Relaxed structures: Mo2SeTe3

Biaxial strain was applied to Mo2SeTe3 in the (0001) plane. Positive strain is tensile. The atoms and the rest of the lattice relaxed, so that the only stress is the imposed one.

Mo2SeTe3 (P-6m2), -2% biaxial strain in the (0001) plane, relaxed in rev-vdW-DF2 (VASP):
{"group": "P-6m2", "cell": {"a": 3.406, "c": 27.89}, "sites": [["Mo", "1a", 0, 0, 0], ["Mo", "1b", 0, 0, 0.5], ["Mo", "2i", "2/3", "1/3", 0.2422], ["Se", "2g", 0, 0, 0.1838], ["Te", "2g", 0, 0, 0.3095], ["Te", "2i", "2/3", "1/3", 0.0669], ["Te", "2i", "2/3", "1/3", 0.4331]]}

Mo2SeTe3 (P-6m2), -3% biaxial strain in the (0001) plane, relaxed in rev-vdW-DF2 (VASP):
{"group": "P-6m2", "cell": {"a": 3.371, "c": 28.036}, "sites": [["Mo", "1a", 0, 0, 0], ["Mo", "1b", 0, 0, 0.5], ["Mo", "2i", "2/3", "1/3", 0.2423], ["Se", "2g", 0, 0, 0.1837], ["Te", "2g", 0, 0, 0.3097], ["Te", "2i", "2/3", "1/3", 0.067], ["Te", "2i", "2/3", "1/3", 0.4329]]}

Mo2SeTe3 (P-6m2), -3% biaxial strain in the (0001) plane, other dimensions held, relaxed in rev-vdW-DF2 (VASP):
{"group": "P-6m2", "cell": {"a": 3.371, "c": 27.606}, "sites": [["Mo", "1a", 0, 0, 0], ["Mo", "1b", 0, 0, 0.5], ["Mo", "2i", "2/3", "1/3", 0.2423], ["Se", "2g", 0, 0, 0.183], ["Te", "2g", 0, 0, 0.3107], ["Te", "2i", "2/3", "1/3", 0.068], ["Te", "2i", "2/3", "1/3", 0.432]]}
